Relaxed structures from a DFT study of interstitial P in ZrO2 (P42/nmc)

They can include metastable forms and reference structures, such as a clean host or a free molecule. Learned potentials proposed many of the starting structures, and made any amorphous part.

A periodic cell (O40PZr20, charge -3), relaxed in r2SCAN:
61
Lattice="3.6008 7.2017 -5.2272 3.6008 7.2017 5.2272 7.2017 -3.6008 -5.2272" pbc="T T T"
O 9.934 2.849 -8.128
O 8.121 4.673 -7.624
Zr 6.38 4.288 -6.503
Zr 9.893 4.376 -6.512
O 6.424 6.208 -5.819
O 10.044 2.569 -5.544
O 9.848 6.175 -5.493
O 13.404 9.805 -5.5
O 6.361 2.598 -5.343
O 4.509 4.376 -5.188
O 8.209 4.256 -5.101
O 8.404 8.059 -4.993
O 8.144 0.813 -4.912
O 11.416 8.093 -4.803
Zr 8.095 6.099 -4.115
Zr 4.476 6.11 -4.012
Zr 11.709 9.927 -4.007
Zr 8.215 -1.069 -3.874
Zr 4.478 2.692 -3.886
Zr 11.602 6.296 -3.877
Zr 8.085 9.731 -3.889
Zr 8.088 2.562 -3.809
O 6.282 5.148 -3.469
P 6.324 7.656 -3.39
O 6.343 10.505 -3.068
O 6.337 -0.601 -2.956
O 2.659 2.649 -2.902
O 10.028 2.715 -2.92
O 9.703 6.493 -2.866
O 10.027 9.953 -2.851
O 6.249 2.574 -2.834
O 8.339 11.872 -2.454
O 8.178 4.337 -2.371
O 4.331 4.422 -2.431
O 4.485 0.973 -2.296
O 11.724 8.082 -2.293
O 8.16 1.155 -2.176
O 4.404 8.692 -2.025
O 8.129 8.84 -1.931
Zr 2.675 0.829 -1.454
Zr 6.268 4.412 -1.485
Zr 6.493 11.734 -1.46
Zr 6.337 0.866 -1.254
Zr 9.906 8.092 -1.306
Zr 2.663 4.334 -1.24
Zr 9.865 4.488 -1.241
Zr 6.236 8.207 -1.042
O 6.093 6.223 -0.562
O 2.644 2.542 -0.293
O 6.398 2.745 -0.291
O 9.744 6.353 -0.287
O 6.113 10.083 -0.203
O 4.48 4.309 0.166
O 8.085 4.55 0.239
O 0.528 0.822 0.312
O 4.472 8.063 0.395
O 7.923 8.111 0.367
Zr 4.531 6.103 1.147
Zr 8.195 6.318 1.342
O 6.279 6.643 2.046
O 4.396 8.374 2.998

A periodic cell (O40PZr20, charge -1), relaxed in r2SCAN:
61
Lattice="3.6008 7.2017 -5.2272 3.6008 7.2017 5.2272 7.2017 -3.6008 -5.2272" pbc="T T T"
O 9.907 2.731 -8.109
O 8.183 4.694 -7.595
Zr 10.018 4.501 -6.555
Zr 6.429 4.353 -6.466
O 6.388 6.242 -5.756
O 9.983 2.691 -5.527
O 13.403 9.9 -5.489
O 9.819 6.252 -5.383
O 6.359 2.671 -5.287
O 8.203 4.308 -5.074
O 8.114 0.868 -4.916
O 11.388 8.184 -4.751
O 8.059 8.063 -4.453
Zr 8.295 -1.083 -4.058
Zr 8.041 5.971 -3.955
Zr 4.535 6.266 -4.039
Zr 11.783 10.021 -3.992
Zr 4.548 2.785 -3.92
Zr 11.618 6.338 -3.923
Zr 8.069 2.587 -3.785
Zr 8.266 10.063 -3.76
Zr 4.712 -0.845 -3.748
P 6.553 7.935 -3.563
O 6.171 5.218 -3.37
O 9.992 2.696 -2.921
O 6.568 -0.863 -2.767
O 6.208 2.553 -2.77
O 10.152 9.975 -2.756
O 9.624 6.439 -2.695
O 4.616 7.995 -2.468
O 8.369 11.861 -2.463
O 4.282 4.273 -2.386
O 8.111 4.334 -2.368
O 11.729 7.879 -2.271
O 4.554 0.689 -2.101
O 8.118 1.239 -2.118
O 8.199 8.982 -1.862
Zr 2.56 0.846 -1.568
Zr 6.481 11.807 -1.469
Zr 6.172 4.416 -1.402
Zr 9.84 4.569 -1.293
Zr 6.395 0.902 -1.191
Zr 2.654 4.505 -1.233
Zr 9.945 8.103 -1.227
Zr 6.383 8.237 -1.09
O 6.119 6.285 -0.673
O 2.641 2.607 -0.461
O 5.948 10.112 -0.385
O 6.158 2.714 -0.17
O 9.915 6.317 -0.122
O 0.762 0.79 -0.007
O 8.037 11.645 0.072
O 4.48 4.5 0.184
O 8.039 4.604 0.241
O 4.47 8.143 0.158
O 8.035 8.089 0.388
Zr 4.503 6.31 1.148
O 6.312 6.61 2.003
O 2.71 3.42 2.089
O 6.304 9.589 2.095
O 4.312 8.246 2.727

A periodic cell (O40PZr20, charge +1), relaxed in r2SCAN:
61
Lattice="3.6008 7.2017 -5.2272 3.6008 7.2017 5.2272 7.2017 -3.6008 -5.2272" pbc="T T T"
O 9.977 2.713 -8.096
O 8.17 4.583 -7.565
Zr 6.39 4.549 -6.481
Zr 9.948 4.568 -6.539
O 13.368 9.796 -5.553
O 6.218 2.72 -5.463
O 9.912 2.745 -5.502
O 6.279 6.356 -5.466
O 9.699 6.379 -5.452
O 8.075 0.991 -5.059
O 11.674 8.037 -5.076
O 7.6 -2.79 -4.977
O 4.485 4.533 -4.99
O 8.056 4.477 -4.966
O 7.687 8.274 -4.586
Zr 7.972 -0.904 -4.119
Zr 4.533 6.302 -3.985
Zr 11.743 6.304 -3.952
Zr 11.852 9.827 -3.995
Zr 4.549 2.707 -3.922
Zr 8.154 2.681 -3.927
Zr 8.465 10.127 -3.865
Zr 8.171 6.159 -3.818
P 6.336 8.429 -3.569
O 6.425 10.057 -3.214
O 2.699 2.557 -3.028
O 6.276 -0.814 -2.875
O 9.928 2.663 -2.893
O 9.969 6.2 -2.871
O 6.377 2.651 -2.848
O 6.262 6.019 -2.843
O 10.116 9.966 -2.786
O 8.186 0.83 -2.477
O 11.773 8.081 -2.489
O 4.466 4.319 -2.357
O 8.112 4.485 -2.386
O 8.198 11.682 -2.383
O 4.525 8.317 -2.297
O 8.279 8.047 -2.164
O 4.539 0.99 -2.14
Zr 2.693 0.922 -1.395
Zr 6.45 0.866 -1.419
Zr 6.282 4.443 -1.35
Zr 6.354 11.693 -1.363
Zr 9.915 4.49 -1.338
Zr 2.712 4.55 -1.323
Zr 10.05 8.159 -1.309
Zr 6.398 8.006 -1.15
O 2.286 2.715 -0.541
O 6.343 9.91 -0.391
O 9.854 6.363 -0.281
O 6.243 2.613 -0.202
O 6.261 6.194 -0.206
O 8.079 4.444 0.237
O 4.447 4.501 0.209
O 4.487 8.122 0.245
O 7.985 8.061 0.434
Zr 8.103 6.211 1.313
Zr 4.527 6.354 1.307
O 6.33 6.305 2.374
O 4.496 7.997 2.838

A periodic cell (O40PZr20, charge +3), relaxed in r2SCAN:
61
Lattice="3.6008 7.2017 -5.2272 3.6008 7.2017 5.2272 7.2017 -3.6008 -5.2272" pbc="T T T"
P 11.359 5.558 -8.799
O 10.002 2.674 -8.131
O 8.088 4.447 -7.67
Zr 6.346 4.592 -6.616
Zr 9.82 4.392 -6.465
O 9.474 2.491 -5.637
O 9.904 6.306 -5.564
O 13.425 9.893 -5.57
O 6.225 2.846 -5.461
O 6.103 6.378 -5.501
O 8.069 4.654 -5.113
O 8.079 8.123 -5.076
O 4.316 4.408 -4.901
O 11.683 8.095 -4.901
O 7.564 0.966 -4.752
Zr 7.945 2.946 -4.054
Zr 4.623 6.155 -3.952
Zr 11.71 6.215 -3.993
Zr 4.609 2.59 -3.923
Zr 8.224 6.383 -3.946
Zr 8.382 9.771 -3.881
Zr 11.809 9.931 -3.946
O 9.739 2.263 -3.102
O 6.325 -1.306 -3.021
O 2.782 2.607 -2.937
O 9.954 6.187 -2.933
O 6.397 6.325 -2.875
O 6.344 2.67 -2.787
O 6.624 9.839 -2.751
O 10.024 9.862 -2.794
O 4.649 0.78 -2.468
O 8.159 4.447 -2.488
O 8.26 8.031 -2.457
O 4.659 4.514 -2.414
O 11.75 7.986 -2.369
O 4.561 8.16 -2.341
O 8.158 11.805 -2.292
O 8.141 0.606 -2.194
Zr 2.824 4.461 -1.62
Zr 2.819 0.902 -1.429
Zr 6.5 8.079 -1.379
Zr 6.405 0.935 -1.279
Zr 6.458 4.498 -1.35
Zr 9.904 4.568 -1.304
Zr 10.028 8.137 -1.266
Zr 6.327 11.643 -1.133
O 2.49 2.7 -0.43
O 9.621 6.313 -0.411
O 6.092 9.749 -0.263
O 6.297 2.741 -0.207
O 6.209 6.253 -0.24
O 8.07 4.473 0.166
O 8.037 8.121 0.15
O 4.151 7.926 0.326
O 4.147 4.394 0.365
O 0.495 0.886 0.499
Zr 2.067 3.917 1.21
Zr 8.109 6.29 1.18
Zr 4.546 6.237 1.389
O 6.371 6.327 2.338
O 4.5 7.938 2.941

A periodic cell (O40PZr20, charge +5), relaxed in r2SCAN:
61
Lattice="3.6008 7.2017 -5.2272 3.6008 7.2017 5.2272 7.2017 -3.6008 -5.2272" pbc="T T T"
O 9.761 2.63 -7.957
O 8.129 4.585 -7.686
Zr 9.906 4.472 -6.555
Zr 6.331 4.5 -6.523
O 6.59 6.264 -5.637
O 9.829 6.371 -5.45
O 6.22 2.726 -5.392
O 9.989 2.674 -5.393
O 13.649 10.097 -5.315
O 8.036 1.041 -5.119
O 8.174 4.356 -5.12
O 11.783 8.181 -5.113
O 4.512 4.555 -4.995
O 5.001 7.997 -4.74
O 7.609 8.204 -4.738
Zr 7.967 -0.666 -4.101
Zr 8.239 6.066 -4.103
Zr 4.594 2.668 -3.949
Zr 8.102 2.698 -3.918
Zr 11.735 6.388 -3.901
P 6.304 8.101 -3.927
Zr 11.705 9.902 -3.934
Zr 4.267 6.164 -3.749
Zr 8.339 10.037 -3.748
O 6.406 6.797 -3.114
O 6.2 9.404 -3.114
O 6.355 -0.904 -2.855
O 2.761 2.664 -2.948
O 9.851 6.31 -2.856
O 6.385 2.622 -2.736
O 9.825 2.779 -2.737
O 10.048 9.969 -2.73
O 8.3 0.754 -2.535
O 7.911 4.645 -2.537
O 11.679 8.016 -2.457
O 4.573 4.577 -2.4
O 8.034 11.627 -2.401
O 4.586 0.878 -2.309
O 4.465 7.822 -2.22
O 8.142 8.385 -2.217
Zr 2.703 0.902 -1.558
Zr 6.495 0.822 -1.479
Zr 9.712 4.579 -1.478
Zr 2.675 4.496 -1.296
Zr 9.901 8.128 -1.323
Zr 6.226 4.308 -1.147
Zr 6.305 8.102 -1.067
Zr 6.382 11.893 -1.143
O 2.421 2.736 -0.406
O 6.275 6.218 -0.318
O 6.334 9.984 -0.317
O 9.981 6.228 -0.223
O 6.16 2.505 -0.087
O 8.023 4.419 0.113
O 4.497 4.447 0.233
O 8.068 8.04 0.322
O 4.539 8.16 0.32
Zr 8.075 6.209 1.323
Zr 4.414 6.331 1.276
O 6.245 6.339 2.28
O 4.42 8.133 2.918

A periodic cell (O40PZr20, charge -2, atomic moments summing to 0.7 μB), relaxed in r2SCAN:
61
Lattice="3.6008 7.2017 -5.2272 3.6008 7.2017 5.2272 7.2017 -3.6008 -5.2272" pbc="T T T"
O 9.889 2.853 -8.142
O 8.119 4.678 -7.642
Zr 6.379 4.3 -6.514
Zr 9.893 4.374 -6.535
O 6.456 6.209 -5.811
O 10.044 2.581 -5.563
O 9.862 6.187 -5.529
O 13.409 9.812 -5.522
O 6.36 2.592 -5.366
O 4.536 4.379 -5.181
O 8.192 4.266 -5.105
O 8.18 0.81 -4.91
O 8.442 8.08 -4.916
O 11.412 8.104 -4.815
Zr 4.349 6.115 -4.058
Zr 8.191 6.105 -4.14
Zr 11.691 9.938 -4.023
Zr 8.158 -1.046 -3.883
Zr 4.467 2.69 -3.867
Zr 11.643 6.313 -3.876
Zr 8.127 9.774 -3.89
Zr 8.093 2.568 -3.824
O 6.278 5.392 -3.395
P 6.291 7.365 -3.318
O 6.312 -0.581 -2.965
O 6.328 10.315 -2.982
O 2.657 2.659 -2.857
O 6.257 2.662 -2.854
O 10.01 2.685 -2.936
O 9.759 6.429 -2.852
O 10.028 9.954 -2.851
O 8.308 11.828 -2.473
O 4.342 4.444 -2.43
O 8.162 4.35 -2.398
O 4.483 1.016 -2.263
O 11.732 8.074 -2.293
O 8.149 1.127 -2.205
O 4.405 8.656 -2.079
O 8.126 8.739 -2.001
Zr 6.476 11.72 -1.476
Zr 2.656 0.821 -1.437
Zr 6.273 4.437 -1.446
Zr 6.329 0.88 -1.256
Zr 9.857 4.525 -1.277
Zr 9.912 8.101 -1.322
Zr 2.673 4.311 -1.221
Zr 6.234 8.225 -1.037
O 6.122 6.241 -0.504
O 6.377 2.763 -0.285
O 9.765 6.366 -0.283
O 2.677 2.515 -0.23
O 6.126 10.103 -0.171
O 4.474 4.338 0.175
O 8.084 4.556 0.209
O 0.545 0.848 0.281
O 4.479 8.084 0.374
O 7.907 8.126 0.376
Zr 4.529 6.142 1.155
Zr 8.17 6.316 1.326
O 6.28 6.62 2.08
O 4.407 8.316 2.964

A periodic cell (O40PZr20, atomic moments summing to 0.7 μB), relaxed in r2SCAN:
61
Lattice="3.6008 7.2017 -5.2272 3.6008 7.2017 5.2272 7.2017 -3.6008 -5.2272" pbc="T T T"
O 9.873 2.731 -8.096
O 8.171 4.687 -7.605
Zr 10.006 4.509 -6.569
Zr 6.44 4.384 -6.446
O 6.49 6.275 -5.707
O 9.997 2.707 -5.526
O 13.377 9.887 -5.475
O 9.802 6.246 -5.402
O 6.287 2.657 -5.325
O 8.167 4.282 -5.067
O 4.449 4.468 -5.129
O 8.11 0.877 -4.91
O 11.398 8.164 -4.768
O 8.117 8.12 -4.552
Zr 8.297 -1.082 -4.054
Zr 8.09 5.96 -3.961
Zr 4.438 6.205 -3.972
Zr 11.742 10.018 -4.009
Zr 4.519 2.75 -3.912
Zr 11.61 6.345 -3.894
Zr 4.702 -0.847 -3.765
Zr 8.064 2.579 -3.78
Zr 8.327 10.13 -3.769
P 6.688 7.978 -3.684
O 6.167 5.342 -3.308
O 6.33 10.538 -3.088
O 9.973 2.659 -2.915
O 6.548 -0.874 -2.781
O 6.217 2.605 -2.775
O 9.675 6.432 -2.719
O 10.129 9.968 -2.73
O 4.625 8 -2.456
O 4.277 4.31 -2.404
O 8.127 4.362 -2.379
O 8.361 11.855 -2.441
O 11.719 7.903 -2.27
O 4.561 0.755 -2.167
O 8.108 1.189 -2.134
O 8.126 8.808 -2.01
Zr 2.573 0.845 -1.569
Zr 6.469 11.792 -1.455
Zr 6.182 4.448 -1.407
Zr 9.845 4.544 -1.271
Zr 6.383 0.905 -1.199
Zr 2.647 4.516 -1.23
Zr 9.943 8.087 -1.239
Zr 6.328 8.231 -1.093
O 6.107 6.301 -0.625
O 2.581 2.619 -0.468
O 6.034 10.091 -0.335
O 6.216 2.743 -0.161
O 9.938 6.305 -0.138
O 0.787 0.735 0.067
O 4.47 4.509 0.18
O 8.044 4.61 0.23
O 4.476 8.165 0.171
O 8.008 8.082 0.349
Zr 4.492 6.334 1.164
O 6.312 6.586 2.038
O 6.28 9.607 2.134
O 4.317 8.193 2.751

A periodic cell (O40PZr20, charge +2, atomic moments summing to 0.7 μB), relaxed in r2SCAN:
61
Lattice="3.6008 7.2017 -5.2272 3.6008 7.2017 5.2272 7.2017 -3.6008 -5.2272" pbc="T T T"
O 9.978 2.723 -8.079
O 8.157 4.582 -7.572
Zr 9.945 4.529 -6.551
Zr 6.371 4.541 -6.476
O 6.191 2.708 -5.468
O 9.912 2.719 -5.482
O 6.311 6.356 -5.453
O 9.729 6.354 -5.45
O 13.41 9.822 -5.513
O 8.036 0.972 -5.072
O 11.685 8.061 -5.078
O 8.057 4.44 -4.985
O 4.501 4.543 -4.988
O 7.767 8.269 -4.651
Zr 7.922 -0.866 -4.097
Zr 11.857 9.843 -3.973
Zr 4.552 2.703 -3.923
Zr 8.154 2.657 -3.926
Zr 4.556 6.302 -3.945
Zr 11.72 6.326 -3.948
Zr 8.49 10.151 -3.871
Zr 8.178 6.099 -3.848
P 6.446 8.405 -3.701
O 6.444 9.948 -3.206
O 2.691 2.597 -3.008
O 6.266 -0.822 -2.872
O 9.914 2.643 -2.861
O 6.383 2.644 -2.843
O 6.306 6.067 -2.802
O 9.935 6.277 -2.848
O 10.114 9.958 -2.779
O 8.196 0.782 -2.482
O 11.754 8.088 -2.473
O 4.484 4.364 -2.377
O 8.132 4.475 -2.401
O 8.18 11.675 -2.389
O 4.534 8.268 -2.304
O 4.535 0.985 -2.178
O 8.158 8.152 -2.216
Zr 2.677 0.912 -1.442
Zr 6.444 0.858 -1.414
Zr 6.297 4.449 -1.351
Zr 2.71 4.518 -1.334
Zr 9.913 4.493 -1.303
Zr 9.993 8.153 -1.33
Zr 6.356 11.714 -1.326
Zr 6.343 8.01 -1.11
O 2.328 2.694 -0.496
O 6.327 9.914 -0.376
O 9.842 6.361 -0.268
O 6.258 2.626 -0.207
O 6.266 6.203 -0.187
O 4.456 4.506 0.193
O 8.091 4.453 0.232
O 4.494 8.119 0.25
O 0.496 0.838 0.255
O 7.971 8.061 0.407
Zr 8.071 6.216 1.322
Zr 4.492 6.342 1.308
O 6.298 6.315 2.384
O 4.463 8.033 2.821

A periodic cell (O40PZr20, charge +4, atomic moments summing to 0.7 μB), relaxed in r2SCAN:
61
Lattice="3.6008 7.2017 -5.2272 3.6008 7.2017 5.2272 7.2017 -3.6008 -5.2272" pbc="T T T"
P 11.357 5.543 -8.658
O 10.024 2.727 -8.087
O 8.094 4.485 -7.647
Zr 6.293 4.566 -6.622
Zr 9.77 4.362 -6.406
O 9.46 2.464 -5.582
O 6.258 2.804 -5.458
O 9.921 6.307 -5.547
O 6.073 6.378 -5.524
O 13.569 9.941 -5.486
O 8.037 4.665 -5.094
O 8.075 8.11 -5.088
O 4.38 4.397 -4.963
O 11.726 8.138 -4.947
O 7.595 0.901 -4.748
Zr 7.921 2.953 -4.039
Zr 4.616 6.142 -3.986
Zr 11.707 6.243 -4.021
Zr 4.602 2.577 -3.941
Zr 8.214 6.401 -3.931
Zr 8.394 9.778 -3.885
Zr 11.818 9.935 -3.901
O 6.346 -1.23 -3.018
O 9.742 2.29 -3.041
O 2.777 2.622 -2.97
O 6.463 9.611 -2.991
O 9.967 6.216 -2.922
O 6.379 6.386 -2.883
O 6.342 2.626 -2.784
O 10.05 9.88 -2.798
O 4.621 0.756 -2.475
O 4.676 4.512 -2.47
O 8.135 4.456 -2.477
O 11.77 8.025 -2.409
O 8.29 8.076 -2.445
O 8.086 11.606 -2.354
O 8.171 0.515 -2.223
O 4.508 8.217 -2.23
Zr 2.848 4.457 -1.651
Zr 2.807 0.924 -1.415
Zr 6.525 8.059 -1.386
Zr 6.386 0.913 -1.302
Zr 6.428 4.484 -1.326
Zr 9.882 4.584 -1.309
Zr 10.053 8.11 -1.274
Zr 6.312 11.705 -1.103
O 2.493 2.753 -0.467
O 9.579 6.305 -0.41
O 6.127 9.775 -0.32
O 6.27 2.719 -0.215
O 6.221 6.251 -0.236
O 8.067 4.443 0.176
O 8.025 8.108 0.155
O 4.181 4.422 0.324
O 4.157 7.934 0.35
O 0.62 1.022 0.565
Zr 2.13 3.981 1.2
Zr 8.067 6.277 1.179
Zr 4.534 6.253 1.382
O 6.319 6.269 2.35
O 4.493 7.946 2.967

A periodic cell (O40PZr20, charge +2, atomic moments summing to 0.8 μB), relaxed in r2SCAN:
61
Lattice="3.6008 7.2017 -5.2272 3.6008 7.2017 5.2272 7.2017 -3.6008 -5.2272" pbc="T T T"
O 9.861 2.619 -8.041
O 8.232 4.53 -7.712
Zr 6.436 4.562 -6.632
Zr 9.888 4.239 -6.396
O 10.174 6.197 -5.821
O 9.846 2.388 -5.469
O 6.161 2.858 -5.392
O 6.144 6.3 -5.354
O 13.462 9.945 -5.449
O 7.895 0.938 -5.197
O 8.155 4.515 -5.128
O 8.195 7.841 -5.128
O 11.701 8.106 -5.047
O 4.172 4.441 -4.724
Zr 11.606 6.237 -4.101
Zr 8.308 9.553 -3.994
Zr 11.708 9.903 -3.991
Zr 4.472 2.619 -3.853
Zr 7.913 2.792 -3.941
Zr 4.441 6.23 -3.936
Zr 7.935 6.205 -3.85
P 7.851 -1.463 -3.671
O 6.453 -0.9 -3.257
O 9.837 5.836 -3.212
O 9.855 2.656 -2.983
O 2.626 2.56 -2.877
O 6.228 2.636 -2.798
O 6.155 6.312 -2.755
O 9.922 9.962 -2.766
O 11.492 7.923 -2.579
O 6.77 9.959 -2.617
O 4.581 0.819 -2.473
O 8.178 7.903 -2.515
O 8.203 0.977 -2.402
O 7.921 4.437 -2.441
O 4.494 8.284 -2.447
O 4.444 4.415 -2.225
O 8.165 12.102 -1.999
Zr 2.491 4.355 -1.635
Zr 6.41 0.84 -1.411
Zr 2.839 0.851 -1.373
Zr 9.831 4.484 -1.447
Zr 6.392 8.087 -1.294
Zr 6.225 4.46 -1.232
Zr 9.877 8.219 -1.225
Zr 6.359 11.671 -1.1
O 9.509 6.297 -0.625
O 2.918 2.658 -0.286
O 6.274 2.603 -0.223
O 6.319 6.27 -0.192
O 6.145 9.796 -0.209
O 8.053 8.151 0.141
O 8 4.422 0.169
O 4.44 7.922 0.195
O 0.534 1.043 0.424
O 4.534 4.393 0.666
Zr 8.131 6.248 1.125
Zr 2.362 4.113 1.224
Zr 4.622 6.307 1.481
O 6.459 6.309 2.41
O 4.546 7.939 3

A periodic cell (O40PZr20, charge +5), relaxed in HSE06:
61
Lattice="3.6008 7.2017 -5.2272 3.6008 7.2017 5.2272 7.2017 -3.6008 -5.2272" pbc="T T T"
O 9.763 2.626 -7.971
O 8.135 4.587 -7.677
Zr 9.909 4.466 -6.553
Zr 6.337 4.505 -6.525
O 6.593 6.264 -5.644
O 9.822 6.366 -5.464
O 6.218 2.731 -5.401
O 9.991 2.668 -5.403
O 13.651 10.083 -5.324
O 8.03 1.04 -5.106
O 8.178 4.358 -5.107
O 11.785 8.18 -5.102
O 4.5 4.553 -4.979
O 4.994 7.996 -4.736
O 7.615 8.205 -4.734
Zr 7.964 -0.665 -4.105
Zr 8.243 6.064 -4.107
Zr 4.59 2.666 -3.951
Zr 8.104 2.699 -3.916
Zr 11.736 6.387 -3.898
P 6.304 8.101 -3.927
Zr 11.705 9.902 -3.935
Zr 4.267 6.162 -3.745
Zr 8.34 10.04 -3.745
O 6.408 6.79 -3.117
O 6.199 9.411 -3.117
O 2.76 2.658 -2.958
O 6.353 -0.894 -2.872
O 9.851 6.298 -2.872
O 6.384 2.621 -2.748
O 9.826 2.781 -2.749
O 10.046 9.975 -2.744
O 8.287 0.752 -2.526
O 7.924 4.647 -2.527
O 4.568 4.582 -2.388
O 11.673 8.014 -2.448
O 8.04 11.62 -2.388
O 4.584 0.88 -2.298
O 4.465 7.817 -2.211
O 8.141 8.388 -2.209
Zr 2.703 0.9 -1.564
Zr 6.485 0.824 -1.479
Zr 9.724 4.576 -1.478
Zr 2.669 4.494 -1.299
Zr 9.898 8.133 -1.324
Zr 6.228 4.319 -1.146
Zr 6.304 8.102 -1.061
Zr 6.38 11.882 -1.145
O 2.417 2.736 -0.415
O 6.278 6.221 -0.328
O 6.331 9.982 -0.327
O 9.987 6.233 -0.236
O 6.157 2.518 -0.097
O 8.023 4.421 0.124
O 4.508 4.448 0.248
O 8.062 8.043 0.332
O 4.545 8.159 0.332
Zr 8.072 6.213 1.327
Zr 4.417 6.333 1.274
O 6.246 6.345 2.269
O 4.423 8.13 2.929

A periodic cell (O40PZr20, charge +4, net moment 1 μB), relaxed in HSE06:
61
Lattice="3.6008 7.2017 -5.2272 3.6008 7.2017 5.2272 7.2017 -3.6008 -5.2272" pbc="T T T"
P 11.35 5.526 -8.648
O 10.023 2.717 -8.099
O 8.096 4.482 -7.635
Zr 6.298 4.567 -6.623
Zr 9.765 4.37 -6.401
O 9.468 2.48 -5.596
O 9.921 6.314 -5.556
O 6.259 2.807 -5.462
O 6.065 6.373 -5.537
O 13.565 9.943 -5.499
O 8.044 4.662 -5.084
O 8.075 8.112 -5.076
O 4.374 4.398 -4.946
O 11.734 8.14 -4.939
O 7.612 0.912 -4.752
Zr 7.92 2.946 -4.048
Zr 4.621 6.134 -3.981
Zr 11.707 6.242 -4.026
Zr 4.598 2.577 -3.942
Zr 8.219 6.406 -3.934
Zr 8.394 9.777 -3.883
Zr 11.82 9.937 -3.899
O 9.74 2.272 -3.064
O 6.332 -1.235 -3.029
O 2.777 2.623 -2.974
O 6.464 9.61 -3.001
O 9.968 6.211 -2.938
O 6.389 6.391 -2.895
O 6.339 2.63 -2.799
O 10.051 9.883 -2.809
O 4.616 0.757 -2.465
O 8.142 4.444 -2.472
O 4.674 4.521 -2.454
O 11.767 8.026 -2.399
O 8.295 8.079 -2.438
O 8.091 11.609 -2.336
O 8.178 0.532 -2.217
O 4.507 8.209 -2.207
Zr 2.839 4.463 -1.651
Zr 2.801 0.923 -1.415
Zr 6.53 8.068 -1.388
Zr 6.387 0.917 -1.302
Zr 6.438 4.479 -1.333
Zr 9.882 4.594 -1.309
Zr 10.057 8.113 -1.268
Zr 6.313 11.707 -1.096
O 2.493 2.763 -0.476
O 9.578 6.309 -0.422
O 6.231 6.246 -0.254
O 6.13 9.778 -0.329
O 6.264 2.719 -0.226
O 8.063 4.443 0.182
O 8.019 8.108 0.163
O 4.168 4.418 0.346
O 4.152 7.934 0.368
O 0.621 1.002 0.578
Zr 2.134 3.976 1.202
Zr 8.062 6.276 1.173
Zr 4.527 6.253 1.386
O 6.316 6.264 2.335
O 4.49 7.942 2.979

A periodic cell (O40PZr20, charge +3), relaxed in HSE06:
61
Lattice="3.6008 7.2017 -5.2272 3.6008 7.2017 5.2272 7.2017 -3.6008 -5.2272" pbc="T T T"
P 11.35 5.539 -8.789
O 9.999 2.659 -8.144
O 8.091 4.443 -7.656
Zr 6.352 4.595 -6.616
Zr 9.811 4.395 -6.455
O 9.48 2.505 -5.653
O 9.903 6.311 -5.574
O 13.415 9.896 -5.584
O 6.227 2.85 -5.465
O 6.095 6.379 -5.513
O 8.071 4.658 -5.101
O 8.081 8.124 -5.065
O 4.305 4.404 -4.891
O 11.689 8.097 -4.895
O 7.578 0.979 -4.757
Zr 7.95 2.944 -4.059
Zr 11.709 6.217 -3.998
Zr 4.609 2.59 -3.922
Zr 4.624 6.139 -3.948
Zr 8.229 6.389 -3.943
Zr 8.384 9.771 -3.88
Zr 11.81 9.931 -3.949
O 9.737 2.249 -3.122
O 6.318 -1.324 -3.029
O 2.785 2.608 -2.94
O 9.957 6.181 -2.948
O 6.401 6.331 -2.888
O 6.345 2.678 -2.801
O 6.635 9.845 -2.755
O 10.028 9.861 -2.809
O 4.654 0.781 -2.461
O 8.164 4.44 -2.48
O 4.659 4.521 -2.402
O 8.266 8.033 -2.446
O 11.749 7.981 -2.355
O 4.552 8.155 -2.335
O 8.169 11.819 -2.275
O 8.148 0.612 -2.191
Zr 2.821 4.469 -1.617
Zr 2.819 0.904 -1.435
Zr 6.462 4.496 -1.356
Zr 6.506 8.083 -1.38
Zr 6.412 0.937 -1.279
Zr 9.899 4.577 -1.298
Zr 10.033 8.139 -1.26
Zr 6.328 11.65 -1.135
O 2.487 2.708 -0.436
O 9.613 6.317 -0.418
O 6.216 6.251 -0.257
O 6.093 9.75 -0.272
O 6.295 2.741 -0.218
O 8.062 4.474 0.175
O 8.031 8.122 0.159
O 4.147 7.926 0.339
O 4.142 4.39 0.383
O 0.487 0.869 0.516
Zr 2.064 3.903 1.21
Zr 8.102 6.289 1.177
Zr 4.538 6.231 1.394
O 6.37 6.33 2.327
O 4.496 7.936 2.956

A periodic cell (O40PZr20, charge +2, net moment 1 μB), relaxed in HSE06:
61
Lattice="3.6008 7.2017 -5.2272 3.6008 7.2017 5.2272 7.2017 -3.6008 -5.2272" pbc="T T T"
O 9.98 2.713 -8.097
O 8.158 4.598 -7.554
Zr 9.945 4.526 -6.551
Zr 6.373 4.542 -6.473
O 6.192 2.711 -5.477
O 9.911 2.714 -5.498
O 6.31 6.36 -5.465
O 9.725 6.351 -5.464
O 13.394 9.826 -5.527
O 8.028 0.964 -5.061
O 11.68 8.062 -5.066
O 8.056 4.431 -4.971
O 4.498 4.552 -4.974
O 7.768 8.269 -4.62
Zr 7.915 -0.873 -4.103
Zr 11.86 9.843 -3.977
Zr 8.155 2.646 -3.923
Zr 4.552 2.71 -3.924
Zr 4.564 6.311 -3.943
Zr 11.715 6.329 -3.945
Zr 8.502 10.163 -3.87
Zr 8.181 6.079 -3.847
P 6.455 8.409 -3.692
O 6.451 9.945 -3.229
O 2.69 2.594 -3.023
O 6.267 -0.815 -2.888
O 6.383 2.641 -2.852
O 9.92 2.637 -2.878
O 9.931 6.274 -2.86
O 6.315 6.053 -2.82
O 10.123 9.966 -2.79
O 8.198 0.781 -2.469
O 11.756 8.088 -2.461
O 4.483 4.353 -2.359
O 8.136 4.469 -2.391
O 8.186 11.666 -2.379
O 4.526 8.255 -2.294
O 4.536 0.983 -2.16
O 8.159 8.166 -2.193
Zr 2.676 0.913 -1.454
Zr 6.444 0.857 -1.417
Zr 6.296 4.454 -1.355
Zr 2.708 4.509 -1.331
Zr 9.915 4.493 -1.299
Zr 9.99 8.155 -1.328
Zr 6.355 11.72 -1.325
Zr 6.342 8.019 -1.11
O 2.33 2.683 -0.502
O 6.328 9.922 -0.391
O 9.85 6.362 -0.274
O 6.251 2.629 -0.216
O 6.269 6.21 -0.203
O 4.468 4.515 0.208
O 8.09 4.456 0.245
O 0.484 0.836 0.259
O 4.493 8.125 0.258
O 7.963 8.066 0.422
Zr 8.067 6.22 1.323
Zr 4.491 6.35 1.301
O 6.294 6.32 2.37
O 4.46 8.03 2.828
